Computed properties of Cs2PdSe2 (Pbam)

Cs2PdSe2 was derived from Cs2PdTe2 (Pbam) by replacing Te by Se.

How was it computed?
We optimised the atoms and lattice with plane-wave HSE06, keeping the symmetry. For comparison we relaxed it with r2SCAN, the machine-learned potential MACE-MPA-0 and r2SCAN+D3(BJ).

Computing times, on virtual CPUs of a shared AMD EPYC server
Method | k-points | One run
HSE06 | 3×2×5 | 53 s on 2 CPUs
r2SCAN | 4×2×6 | 59 s on 1 CPU
r2SCAN+D3(BJ) | 4×2×6 | 41 s on 1 CPU
HISS | 3×2×5 | 65 s on 2 CPUs
MACE-MPA-0 | n/a | under 1 s on 1 CPU
One run is the wall time to compute the 10-atom cell from scratch, at fixed geometry with those k-points, plus any analysis of its bands, orbitals and charges, which differs between methods. Semilocal runs correct the energies, forces and stresses of HSE06 and HISS for a coarse k-mesh, and a single run's time leaves them out.

The cell's proportions changed by 34% as it relaxed. The HSE06 k-mesh is coarse, which can put its gap about 0.05 eV off.

What does the calculation predict?
Property | HSE06 | r2SCAN | MACE-MPA-0 | r2SCAN+D3(BJ)
Band gap (eV) | 1.96 | 1.14 | n/a | 1.16
Formation energy (eV/atom) | −1.025 | −1.047 | −0.890 | −1.048
Volume per atom (Å³) | 33.05 | 32.84 | 33.93 | 32.02
Bulk modulus (GPa) | 26 | 28 | 26 | n/a
Harmonic-mean electron mass (m_e) | n/a | 0.780 | n/a | 0.782
Harmonic-mean hole mass (m_e) | n/a | 0.99 | n/a | 0.95
Shear modulus (GPa) | 10 | 11 | 11 | n/a
Debye temperature from elasticity (K) | 145 | 150 | 150 | n/a

In HSE06 the gap is indirect.

What is known of its stability?
At 0 K, PBEsol in a DFT program finds no imaginary vibration at the zone centre.

Where are the atoms?
data_Cs2PdSe2
_symmetry_space_group_name_H-M 'Pbam'
_symmetry_Int_Tables_number 55
_cell_length_a 7.704
_cell_length_b 11.2
_cell_length_c 3.83
_cell_angle_alpha 90
_cell_angle_beta 90
_cell_angle_gamma 90
loop_
_atom_site_label
_atom_site_fract_x
_atom_site_fract_y
_atom_site_fract_z
Pd1 0 0 0
Se1 0.1922 0.0564 0.5
Cs1 0.0669 0.3266 0